Computed properties of La2GaAlSe6 (P4/mmm)

This crystal was modelled from La2GaAlO6 (P4/mmm; itself made from LaAlO3 by substitution) by replacing O by Se.

VASP relaxed the cell in PBEsol, with PBE PAW potentials (Al, Ga_d, Se, La), a 520 eV cutoff, Gaussian smearing of 0.1 eV. A copy was also relaxed with the machine-learned potential MACE-MPA-0.

Computing times, on virtual CPUs of a shared server
Method | k-points | One run
PBEsol (VASP) | 8×8×4 | 2.8 min on 6 CPUs
MACE-MPA-0 | n/a | under 1 s on 1 CPU
One run is the wall time to compute the 10-atom cell from scratch, at fixed geometry with those k-points, plus any analysis of its bands, orbitals and charges, which differs between methods.

A machine-learned potential finds that this structure, once disturbed, distorts and gains at least 291 meV per atom. The density of states is a broadened average over interpolated bands, and can be 20% or more from the value at the Fermi level itself.

The crystal is tetragonal (P4/mmm). Its primitive cell in POSCAR format:
La2GaAlSe6
1.0
4.8964 0 0
0 4.8964 0
0 0 9.849
Se Al Ga La
6 1 1 2
Direct
0.5 0 0
0 0.5 0
0 0 0.2459
0.5 0 0.5
0 0.5 0.5
0 0 0.7541
0 0 0
0 0 0.5
0.5 0.5 0.2474
0.5 0.5 0.7526

Property | PBEsol | MACE-MPA-0
Formation energy (eV/atom) | −1.024 | −1.002
Volume per atom (Å³) | 23.61 | 24.16
Density of states at E_F (states/eV per atom) | 0.29 | n/a

It has no band gap in PBEsol, and the states at the Fermi level are mainly Se p.

At 0 K, MACE-MPA-0 finds it unstable, with imaginary vibration at the zone centre (down to 89i cm⁻¹).